Orthorhombic Li2HgSiSe2Te2 from first principles

This crystal was derived from Cu2HgSiSe2Te2 (Fmm2) by replacing Cu by Li.

We optimised the atoms and lattice with plane-wave r2SCAN in our DFT code, keeping the symmetry. We then ran the hybrid HSE06 (VASP) on the result. For comparison we relaxed it with PBEsol (our DFT code).

Computing times, on virtual CPUs of a shared AMD EPYC server
Method | k-points | One run
r2SCAN (our DFT code) | 7×7×7 | 2.2 min on 1 CPU
PBEsol (our DFT code) | 7×7×7 | 2.2 min on 1 CPU
HSE06 (VASP) | 4×4×4 | not given
One run is the wall time to compute the 8-atom cell from scratch, at fixed geometry with those k-points, plus any analysis of its bands, orbitals and charges, which differs between methods.

Spin-orbit coupling is left out of the properties listed below, though the crystal holds Hg and Te.

data_Li2HgSiSe2Te2
_symmetry_space_group_name_H-M 'Fmm2'
_symmetry_Int_Tables_number 42
_cell_length_a 8.404
_cell_length_b 8.679
_cell_length_c 11.972
_cell_angle_alpha 90
_cell_angle_beta 90
_cell_angle_gamma 90
loop_
_atom_site_label
_atom_site_fract_x
_atom_site_fract_y
_atom_site_fract_z
Si1 0 0 0.7243
Li1 0.25 0.25 0.0062
Se1 0.2804 0 0.1121
Te1 0 0.2792 0.3606
Hg1 0 0 0.2456

Li has 2 Se at 2.53 and 2 Te at 2.74 Å; Si has 2 Se at 2.28 and 2 Te at 2.52 Å; Hg has 2 Se at 2.85 and 2 Te at 2.79 Å.

At 0 K, r2SCAN finds no imaginary vibration at the zone centre.

Band gap (eV): r2SCAN gives 0.87, HSE06 gives 1.38, PBEsol gives 0.51
Formation energy (eV/atom): r2SCAN gives −0.682, PBEsol gives −0.558
Volume per atom (Å³): r2SCAN gives 27.29, PBEsol gives 26.48
Bulk modulus (GPa): PBEsol gives 32
Shear modulus (GPa): PBEsol gives 12
Debye temperature from elasticity (K): PBEsol gives 172

In r2SCAN the gap is direct; the valence edge is mainly Te p.